Relaxed structures: Cu6SnGe

In Cu6SnGe, every Cu atom was replaced by Zn or Au. Each began in the structure of Cu6SnGe, and the atoms and the lattice relaxed within its symmetry.

Au6SnGe (Pmm2), relaxed in PBEsol:
{"group": "Pmm2", "cell": {"a": 4.894, "b": 5.825, "c": 5.017}, "sites": [["Au", "1b", 0, 0.5, 0.3378], ["Au", "1c", 0.5, 0, 0.6662], ["Au", "2g", 0, 0.2549, 0.8348], ["Au", "2h", 0.5, 0.2525, 0.1614], ["Ge", "1d", 0.5, 0.5, 0.6704], ["Sn", "1a", 0, 0, 0.3332]]}

Zn6SnGe (Pmm2), held on the lattice of Cu6SnGe, relaxed in PBEsol:
{"group": "Pmm2", "cell": {"a": 4.196, "b": 5.433, "c": 4.576}, "sites": [["Ge", "1d", 0.5, 0.5, 0.6432], ["Sn", "1a", 0, 0, 0.3503], ["Zn", "1b", 0, 0.5, 0.3177], ["Zn", "1c", 0.5, 0, 0.707], ["Zn", "2g", 0, 0.267, 0.8387], ["Zn", "2h", 0.5, 0.2611, 0.1521]]}
